Crystal record: Cd6Se3TeS2 (P2)

Cd6Se3TeS2 was built from Zn2SeTe (P2; itself made from HgTe by substitution) by replacing 66.7% of the Te by S in an ordered pattern, then replacing Zn by Cd.

Method
Our DFT code relaxed the cell in r2SCAN, with our DFT code's soft PAW datasets, plane waves to 500 eV, Gaussian smearing of 0.02 eV. A copy was also relaxed with PBEsol (our DFT code) and the machine-learned potential PET-OMat-S.

Computing times, on virtual CPUs of a shared Intel Xeon (Granite Rapids) server
Method | k-points | One run
r2SCAN (our DFT code) | 4×6×3 | 3.5 min on 2 CPUs
r2SCAN (GPAW) | 4×6×3 | not given
PBEsol (our DFT code) | 4×6×3 | 4 min on 1 CPU
PET-OMat-S | n/a | 1 s on 1 CPU
One run is the wall time to compute the 12-atom cell from scratch, at fixed geometry with those k-points, plus any analysis of its bands, orbitals and charges, which differs between methods.

Spin-orbit coupling is left out of the properties listed below, though the crystal holds Te. The formation energy's elemental references include the S8 molecule.

Structure
The crystal is monoclinic (P2). Its primitive cell in extended XYZ format, in Å:
12
Lattice="-7.3864 0 0.0098 0 -4.1768 0 -0.0128 0 9.8707" pbc="T T T"
Cd -5.514 -1.172 8.205
Cd -0.006 -1.735 4.935
Cd -5.725 -3.153 1.826
Cd -1.674 -3.153 8.054
Cd -3.7 -0.036 4.94
Cd -1.885 -1.172 1.676
Se 0 -2.102 0
Se -5.653 -3.206 6.491
Se -1.746 -3.206 3.389
S -5.527 -1.045 3.337
S -1.873 -1.045 6.543
Te -3.693 -4.037 0.005

Properties
Property | r2SCAN | PBEsol | PET-OMat-S
Band gap (eV) | 0.53 | 0.03 | n/a
Formation energy (eV/atom) | −0.643 | −0.464 | −0.486
Volume per atom (Å³) | 25.38 | 24.69 | 26.25
Bulk modulus (GPa) | n/a | n/a | 48

In r2SCAN the gap is direct; the valence edge is mainly Te p and Se p. The hybrid HSE06@PBE in the program GPAW has no result, as it needs a gap in the underlying bands, and they have none.

Stability
At 0 K, PET-OMat-S finds no imaginary vibration in a supercell of 24 atoms.